Relaxed structures: CoPtPdNi

In CoPtPdNi, every Pd atom was replaced by Mn or Cu. Each began in the structure of CoPtPdNi, and the atoms and the lattice relaxed within its symmetry.

CoPtPdNi (P4mm), spin-polarized, relaxed in PBE (VASP):
{"group": "P4mm", "cell": {"a": 2.695, "c": 7.354}, "sites": [["Co", "1a", 0, 0, 0.9992], ["Ni", "1a", 0, 0, 0.5005], ["Pd", "1b", 0.5, 0.5, 0.2484], ["Pt", "1b", 0.5, 0.5, 0.7519]]}

CoPtMnNi (P4mm), spin-polarized, unstable to distortion according to a learned potential, relaxed in PBE (VASP):
{"group": "P4mm", "cell": {"a": 2.912, "c": 5.929}, "sites": [["Co", "1a", 0, 0, 0.0232], ["Mn", "1b", 0.5, 0.5, 0.2537], ["Ni", "1a", 0, 0, 0.4716], ["Pt", "1b", 0.5, 0.5, 0.7515]]}

CoPtCuNi (P4mm), held on the lattice of CoPtPdNi, spin-polarized, relaxed in PBE (VASP):
{"group": "P4mm", "cell": {"a": 2.695, "c": 7.354}, "sites": [["Co", "1a", 0, 0, 0.0053], ["Cu", "1b", 0.5, 0.5, 0.2517], ["Ni", "1a", 0, 0, 0.4908], ["Pt", "1b", 0.5, 0.5, 0.7522]]}
